Relaxed structures: Cd2SeTe

Films of Cd2SeTe with (010) faces were cut to different thicknesses. Each has the bulk's composition, and bare surfaces. Indices refer to the conventional cell of the ordered crystal (Cm). On the hexagonal axes of the simpler crystal in which Se and Te aren't told apart, (010) is of the type {11-20}. The in-plane lattice was held at the bulk's, and all atoms relaxed.

Cd2SeTe (Cm), relaxed in HSE06:
{"group": "Cm", "cell": {"a": 16.615, "b": 4.498, "c": 7.769, "beta": 117.86}, "sites": [["Cd", "2a", 0.0007, 0.5, 0.1754], ["Cd", "2a", 0.242, 0, 0.5622], ["Cd", "2a", 0.258, 0.5, 0.1061], ["Cd", "2a", 0.4999, 0.5, 0.6566], ["Se", "2a", 0.1844, 0.5, 0.3497], ["Se", "2a", 0.4414, 0.5, 0.2738], ["Te", "2a", 0.1913, 0, 0.8616], ["Te", "2a", 0.434, 0, 0.7663]]}

The (010) surface of Cd2SeTe (Cm), 4.5 Å film, relaxed in HSE06:
16
Lattice="14.6868 -0.0016 0 -0.0013 7.7698 0 0 0 15.2259" pbc="T T F"
Te 4.81 1.282 5.988
Te 0.954 6.492 6.063
Se 8.468 6.515 6.52
Se 11.996 1.25 6.599
Cd 3.556 6.793 6.986
Cd 14.507 0.972 7.22
Cd 7.243 0.91 7.266
Cd 10.853 6.858 7.492
Cd 3.51 2.974 7.734
Cd 14.586 4.794 7.96
Cd 7.163 4.857 8.006
Cd 10.9 2.907 8.24
Se 4.652 5.136 8.627
Se 1.126 2.631 8.706
Te 8.298 2.607 9.163
Te 12.153 5.166 9.237

The (010) surface of Cd2SeTe (Cm), 4.5 Å film, relaxed in PBEsol:
16
Lattice="14.5387 0 0 -0.0004 7.6771 0 0 0 15.2259" pbc="T T F"
Te 4.764 1.25 5.985
Te 0.945 6.431 6.058
Se 8.388 6.453 6.5
Se 11.877 1.223 6.578
Cd 3.518 6.698 7.01
Cd 14.363 0.976 7.243
Cd 7.165 0.912 7.288
Cd 10.743 6.765 7.511
Cd 3.474 2.927 7.715
Cd 14.434 4.75 7.938
Cd 7.093 4.815 7.983
Cd 10.787 2.86 8.215
Se 4.607 5.061 8.648
Se 1.119 2.614 8.726
Te 8.214 2.592 9.168
Te 12.033 5.089 9.241

The (010) surface of Cd2SeTe (Cm), 4.5 Å film, relaxed in r2SCAN:
16
Lattice="14.6844 0.0066 0 0.0031 7.7466 0 0 0 15.2259" pbc="T T F"
Te 4.813 1.285 5.979
Te 0.96 6.467 6.052
Se 8.474 6.495 6.511
Se 11.998 1.258 6.587
Cd 3.557 6.78 6.994
Cd 14.505 0.973 7.227
Cd 7.238 0.908 7.273
Cd 10.852 6.848 7.497
Cd 3.509 2.972 7.728
Cd 7.164 4.843 7.999
Cd 14.582 4.784 7.952
Cd 10.897 2.91 8.232
Se 4.657 5.128 8.639
Se 1.13 2.619 8.715
Te 8.301 2.597 9.174
Te 12.156 5.162 9.247

The (010) surface of Cd2SeTe (Cm), 6.7 Å film, relaxed in HSE06:
24
Lattice="14.6868 -0.0016 0 -0.0013 7.7698 0 0 0 17.4517" pbc="T T F"
Te 4.559 1.529 6.231
Te 0.97 6.181 6.239
Se 12.027 1.386 6.418
Se 8.281 6.442 6.415
Cd 7.161 0.945 6.886
Cd 3.553 6.828 6.942
Cd 10.761 6.961 6.91
Cd 14.493 0.806 6.96
Se 0.987 2.433 8.726
Cd 11.278 2.454 8.726
Cd 3.772 2.624 8.726
Te 8.4 2.659 8.726
Cd 0.224 5.051 8.726
Se 4.712 5.244 8.726
Te 12.021 5.206 8.726
Cd 7.475 5.389 8.726
Cd 14.493 0.806 10.491
Cd 3.553 6.828 10.51
Cd 10.761 6.961 10.542
Cd 7.161 0.945 10.566
Se 12.027 1.386 11.034
Se 8.281 6.442 11.037
Te 4.559 1.529 11.22
Te 0.97 6.181 11.212

The (010) surface of Cd2SeTe (Cm), 6.7 Å film, relaxed in PBEsol:
24
Lattice="14.5387 0 0 -0.0004 7.6771 0 0 0 17.4517" pbc="T T F"
Te 4.508 1.524 6.244
Te 0.968 6.09 6.251
Se 11.913 1.38 6.421
Se 8.194 6.361 6.419
Cd 7.076 0.93 6.946
Cd 14.345 0.773 7.013
Cd 3.515 6.761 6.996
Cd 10.643 6.896 6.967
Se 0.983 2.419 8.726
Cd 11.172 2.395 8.726
Cd 3.728 2.572 8.726
Te 8.332 2.654 8.726
Cd 0.225 5.013 8.726
Te 11.907 5.126 8.726
Se 4.678 5.159 8.726
Cd 7.401 5.357 8.726
Cd 14.345 0.773 10.438
Cd 7.076 0.93 10.506
Cd 3.515 6.761 10.456
Cd 10.643 6.896 10.484
Se 11.913 1.38 11.031
Se 8.194 6.361 11.032
Te 4.508 1.524 11.208
Te 0.968 6.09 11.201

The (010) surface of Cd2SeTe (Cm), 6.7 Å film, relaxed in r2SCAN:
24
Lattice="14.6844 0.0066 0 0.0031 7.7466 0 0 0 17.4517" pbc="T T F"
Te 4.553 1.544 6.225
Te 0.984 6.143 6.232
Se 12.033 1.392 6.412
Se 8.279 6.426 6.411
Cd 7.145 0.942 6.911
Cd 10.75 6.962 6.934
Cd 14.488 0.785 6.981
Cd 3.552 6.827 6.963
Se 0.992 2.418 8.726
Cd 11.292 2.443 8.726
Cd 3.77 2.62 8.726
Te 8.412 2.662 8.726
Cd 0.239 5.036 8.726
Se 4.723 5.231 8.726
Te 12.031 5.196 8.726
Cd 7.478 5.388 8.726
Cd 14.488 0.785 10.471
Cd 7.145 0.942 10.54
Cd 3.552 6.827 10.489
Cd 10.75 6.962 10.518
Se 12.033 1.392 11.04
Se 8.279 6.426 11.041
Te 4.553 1.544 11.227
Te 0.984 6.143 11.22

The (010) surface of Cd2SeTe (Cm), 8.9 Å film, relaxed in HSE06:
32
Lattice="14.6868 -0.0016 0 -0.0013 7.7698 0 0 0 19.6776" pbc="T T F"
Te 4.569 1.45 6.099
Te 0.952 6.313 6.139
Se 8.275 6.43 6.421
Se 12.005 1.353 6.47
Cd 7.11 0.896 6.977
Cd 3.519 6.831 7.017
Cd 14.469 0.849 7.099
Cd 10.713 6.968 7.058
Cd 3.72 2.661 8.483
Cd 0.127 5.084 8.507
Cd 7.434 5.292 8.638
Se 0.985 2.549 8.737
Cd 11.19 2.485 8.685
Se 4.697 5.195 8.707
Te 8.346 2.585 8.814
Te 11.98 5.205 8.826
Te 4.637 1.321 10.852
Se 8.328 6.433 10.941
Te 1.002 6.47 10.864
Se 12.041 1.309 10.971
Cd 0.091 1.408 11.04
Cd 3.846 6.37 10.992
Cd 7.471 1.199 11.17
Cd 11.063 6.545 11.194
Cd 3.37 3.084 12.62
Cd 7.125 4.735 12.578
Cd 10.863 2.945 12.661
Cd 14.452 4.78 12.7
Se 4.661 5.239 13.208
Se 0.932 2.546 13.257
Te 8.296 2.427 13.539
Te 11.912 5.334 13.578

The (010) surface of Cd2SeTe (Cm), 8.9 Å film, relaxed in PBEsol:
32
Lattice="14.5387 0 0 -0.0004 7.6771 0 0 0 19.6776" pbc="T T F"
Te 4.518 1.44 6.123
Te 0.949 6.23 6.162
Se 8.188 6.348 6.437
Se 11.89 1.346 6.487
Cd 7.02 0.875 7.043
Cd 3.479 6.764 7.082
Cd 10.592 6.906 7.122
Cd 14.321 0.82 7.165
Cd 3.683 2.614 8.501
Cd 0.125 5.043 8.522
Cd 11.082 2.435 8.703
Se 4.662 5.118 8.721
Cd 7.365 5.248 8.656
Se 0.982 2.532 8.752
Te 8.269 2.565 8.831
Te 11.861 5.133 8.839
Te 4.592 1.295 10.838
Te 1 6.404 10.847
Se 8.251 6.37 10.926
Se 11.932 1.279 10.956
Cd 0.096 1.409 11.022
Cd 3.812 6.274 10.975
Cd 7.395 1.204 11.155
Cd 10.952 6.453 11.177
Cd 7.051 4.658 12.513
Cd 10.748 2.925 12.595
Cd 3.323 3.067 12.556
Cd 14.289 4.713 12.635
Se 0.919 2.509 13.24
Se 4.621 5.185 13.19
Te 8.219 2.392 13.515
Te 11.787 5.279 13.554

The (010) surface of Cd2SeTe (Cm), 8.9 Å film, relaxed in r2SCAN:
32
Lattice="14.6844 0.0066 0 0.0031 7.7466 0 0 0 19.6776" pbc="T T F"
Te 4.562 1.46 6.092
Te 0.963 6.281 6.13
Se 8.272 6.413 6.419
Se 12.012 1.359 6.467
Cd 7.087 0.887 7.005
Cd 3.515 6.829 7.042
Cd 14.464 0.831 7.126
Cd 10.698 6.974 7.084
Cd 3.719 2.653 8.485
Cd 0.135 5.075 8.507
Cd 7.439 5.287 8.642
Se 0.99 2.541 8.739
Cd 11.201 2.476 8.69
Se 4.708 5.179 8.707
Te 8.357 2.581 8.815
Te 11.985 5.198 8.827
Te 4.641 1.321 10.85
Se 8.333 6.418 10.939
Te 1.016 6.451 10.862
Se 12.049 1.309 10.971
Cd 0.095 1.41 11.035
Cd 3.86 6.346 10.988
Cd 7.475 1.205 11.17
Cd 11.063 6.53 11.192
Cd 10.856 2.959 12.636
Cd 3.354 3.097 12.594
Cd 7.124 4.701 12.552
Cd 14.431 4.764 12.672
Se 4.671 5.229 13.21
Se 0.928 2.536 13.259
Te 8.304 2.411 13.548
Te 11.906 5.336 13.586

The (010) surface of Cd2SeTe (Cm), 11.1 Å film, relaxed in HSE06:
40
Lattice="14.6868 -0.0016 0 -0.0013 7.7698 0 0 0 21.9035" pbc="T T F"
Te 4.503 1.48 6.154
Te 0.951 6.259 6.177
Se 11.998 1.368 6.448
Se 8.219 6.438 6.421
Cd 7.072 0.919 6.911
Cd 3.503 6.833 7.041
Cd 10.675 6.989 6.952
Cd 14.447 0.807 7.067
Cd 3.692 2.661 8.574
Cd 0.125 5.061 8.572
Se 0.962 2.512 8.717
Cd 11.199 2.464 8.705
Te 8.357 2.645 8.673
Se 4.691 5.195 8.726
Te 11.969 5.185 8.662
Cd 7.418 5.34 8.692
Cd 0.086 1.325 10.952
Cd 7.431 1.276 10.952
Se 12.056 1.273 10.952
Te 4.596 1.355 10.952
Te 0.988 6.378 10.952
Cd 3.819 6.386 10.952
Se 8.314 6.519 10.952
Cd 11.036 6.541 10.952
Se 0.962 2.512 13.186
Cd 11.199 2.464 13.198
Te 8.357 2.645 13.231
Se 4.691 5.195 13.177
Te 11.969 5.185 13.241
Cd 7.418 5.34 13.211
Cd 3.692 2.661 13.329
Cd 0.125 5.061 13.332
Cd 14.447 0.807 14.836
Cd 3.503 6.833 14.862
Cd 7.072 0.919 14.992
Cd 10.675 6.989 14.952
Se 11.998 1.368 15.455
Se 8.219 6.438 15.483
Te 4.503 1.48 15.75
Te 0.951 6.259 15.726

The (010) surface of Cd2SeTe (Cm), 11.1 Å film, relaxed in PBEsol:
40
Lattice="14.5387 0 0 -0.0004 7.6771 0 0 0 21.9035" pbc="T T F"
Te 4.447 1.472 6.191
Te 0.949 6.171 6.215
Se 11.885 1.364 6.478
Se 8.129 6.354 6.452
Cd 6.981 0.898 6.993
Cd 10.551 6.932 7.03
Cd 14.299 0.773 7.145
Cd 3.463 6.766 7.122
Cd 3.65 2.618 8.601
Cd 0.119 5.016 8.598
Cd 11.091 2.416 8.733
Se 0.954 2.492 8.744
Te 8.282 2.627 8.698
Te 11.847 5.115 8.684
Cd 7.347 5.294 8.721
Se 4.656 5.119 8.756
Se 11.947 1.249 10.952
Cd 0.096 1.307 10.952
Te 4.553 1.34 10.952
Cd 7.358 1.274 10.952
Te 0.986 6.299 10.952
Cd 3.79 6.308 10.952
Se 8.238 6.451 10.952
Cd 10.928 6.457 10.952
Se 4.656 5.119 13.148
Cd 11.091 2.416 13.17
Se 0.954 2.492 13.159
Te 8.282 2.627 13.206
Te 11.847 5.115 13.22
Cd 7.347 5.294 13.183
Cd 3.65 2.618 13.303
Cd 0.119 5.016 13.306
Cd 14.299 0.773 14.758
Cd 3.463 6.766 14.781
Cd 6.981 0.898 14.911
Cd 10.551 6.932 14.874
Se 11.885 1.364 15.425
Se 8.129 6.354 15.452
Te 4.447 1.472 15.712
Te 0.949 6.171 15.688

The (010) surface of Cd2SeTe (Cm), 11.1 Å film, relaxed in r2SCAN:
40
Lattice="14.6844 0.0066 0 0.0031 7.7466 0 0 0 21.9035" pbc="T T F"
Te 4.492 1.493 6.148
Te 0.964 6.222 6.171
Se 12.005 1.375 6.447
Se 8.213 6.42 6.421
Cd 7.047 0.911 6.941
Cd 10.655 6.999 6.978
Cd 14.441 0.783 7.093
Cd 3.499 6.833 7.069
Cd 3.687 2.659 8.576
Cd 0.13 5.046 8.572
Se 0.963 2.499 8.719
Cd 11.21 2.456 8.711
Te 8.367 2.643 8.67
Se 4.702 5.182 8.729
Te 11.972 5.178 8.658
Cd 7.423 5.335 8.7
Cd 0.093 1.317 10.952
Cd 7.435 1.286 10.952
Se 12.065 1.27 10.952
Te 4.6 1.361 10.952
Te 1.001 6.35 10.952
Cd 3.832 6.37 10.952
Se 8.321 6.508 10.952
Cd 11.039 6.523 10.952
Se 0.963 2.499 13.184
Cd 11.21 2.456 13.193
Te 8.367 2.643 13.233
Se 4.702 5.182 13.174
Te 11.972 5.178 13.245
Cd 7.423 5.335 13.204
Cd 3.687 2.659 13.327
Cd 0.13 5.046 13.332
Cd 14.441 0.783 14.81
Cd 3.499 6.833 14.834
Cd 10.655 6.999 14.925
Cd 7.047 0.911 14.962
Se 12.005 1.375 15.456
Se 8.213 6.42 15.482
Te 0.964 6.222 15.732
Te 4.492 1.493 15.755
